Relaxed structures: Ga3AlN4

Biaxial strain was applied to Ga3AlN4 in the (001) plane. Positive strain is tensile. The atoms and the rest of the lattice relaxed, so that the only stress is the imposed one.

Ga3AlN4 (P-43m), relaxed in r2SCAN+D3(BJ) (GPAW):
{"group": "P-43m", "cell": {"a": 4.486}, "sites": [["Al", "1a", 0, 0, 0], ["Ga", "3c", 0, 0.5, 0.5], ["N", "4e", 0.2431, 0.2431, 0.7569]]}

Ga3AlN4 (P-43m), -2% biaxial strain in the (001) plane, relaxed in PBEsol (VASP):
{"group": "P-42m", "cell": {"a": 4.377, "c": 4.561}, "sites": [["Al", "1a", 0, 0, 0], ["Ga", "1d", 0.5, 0.5, 0], ["Ga", "2f", 0, 0.5, 0.5], ["N", "4n", 0.2448, 0.2448, 0.7547]]}

Ga3AlN4 (P-43m), -2% biaxial strain in the (001) plane, relaxed in r2SCAN+D3(BJ) (GPAW):
{"group": "P-42m", "cell": {"a": 4.395, "c": 4.587}, "sites": [["Al", "1a", 0, 0, 0], ["Ga", "1d", 0.5, 0.5, 0], ["Ga", "2f", 0, 0.5, 0.5], ["N", "4n", 0.2428, 0.2428, 0.7566]]}

Ga3AlN4 (P-43m), -1% biaxial strain in the (001) plane, relaxed in PBEsol (VASP):
{"group": "P-42m", "cell": {"a": 4.422, "c": 4.514}, "sites": [["Al", "1a", 0, 0, 0], ["Ga", "1d", 0.5, 0.5, 0], ["Ga", "2f", 0, 0.5, 0.5], ["N", "4n", 0.2449, 0.2449, 0.7548]]}

Ga3AlN4 (P-43m), -1% biaxial strain in the (001) plane, relaxed in r2SCAN+D3(BJ) (GPAW):
{"group": "P-42m", "cell": {"a": 4.44, "c": 4.538}, "sites": [["Al", "1a", 0, 0, 0], ["Ga", "1d", 0.5, 0.5, 0], ["Ga", "2f", 0, 0.5, 0.5], ["N", "4n", 0.243, 0.243, 0.7567]]}

Ga3AlN4 (P-43m), +1% biaxial strain in the (001) plane, relaxed in PBEsol (VASP):
{"group": "P-42m", "cell": {"a": 4.511, "c": 4.417}, "sites": [["Al", "1a", 0, 0, 0], ["Ga", "1d", 0.5, 0.5, 0], ["Ga", "2f", 0, 0.5, 0.5], ["N", "4n", 0.2451, 0.2451, 0.7552]]}

Ga3AlN4 (P-43m), +1% biaxial strain in the (001) plane, relaxed in r2SCAN+D3(BJ) (GPAW):
{"group": "P-42m", "cell": {"a": 4.53, "c": 4.435}, "sites": [["Al", "1a", 0, 0, 0], ["Ga", "1d", 0.5, 0.5, 0], ["Ga", "2f", 0, 0.5, 0.5], ["N", "4n", 0.2433, 0.2433, 0.757]]}

Ga3AlN4 (P-43m), +2% biaxial strain in the (001) plane, relaxed in PBEsol (VASP):
{"group": "P-42m", "cell": {"a": 4.556, "c": 4.366}, "sites": [["Al", "1a", 0, 0, 0], ["Ga", "1d", 0.5, 0.5, 0], ["Ga", "2f", 0, 0.5, 0.5], ["N", "4n", 0.2452, 0.2452, 0.7554]]}

Ga3AlN4 (P-43m), +2% biaxial strain in the (001) plane, relaxed in r2SCAN+D3(BJ) (GPAW):
{"group": "P-42m", "cell": {"a": 4.575, "c": 4.38}, "sites": [["Al", "1a", 0, 0, 0], ["Ga", "1d", 0.5, 0.5, 0], ["Ga", "2f", 0, 0.5, 0.5], ["N", "4n", 0.2434, 0.2434, 0.7572]]}

Ga3AlN4 (P-43m), +2% biaxial strain in the (001) plane, other dimensions held, relaxed in PBEsol (VASP):
{"group": "P-42m", "cell": {"a": 4.556, "c": 4.466}, "sites": [["Al", "1a", 0, 0, 0], ["Ga", "1d", 0.5, 0.5, 0], ["Ga", "2f", 0, 0.5, 0.5], ["N", "4n", 0.2451, 0.2451, 0.7552]]}

Ga3AlN4 (P-43m), +2% biaxial strain in the (001) plane, other dimensions held, relaxed in r2SCAN+D3(BJ) (GPAW):
{"group": "P-42m", "cell": {"a": 4.575, "c": 4.485}, "sites": [["Al", "1a", 0, 0, 0], ["Ga", "1d", 0.5, 0.5, 0], ["Ga", "2f", 0, 0.5, 0.5], ["N", "4n", 0.2435, 0.2435, 0.7568]]}
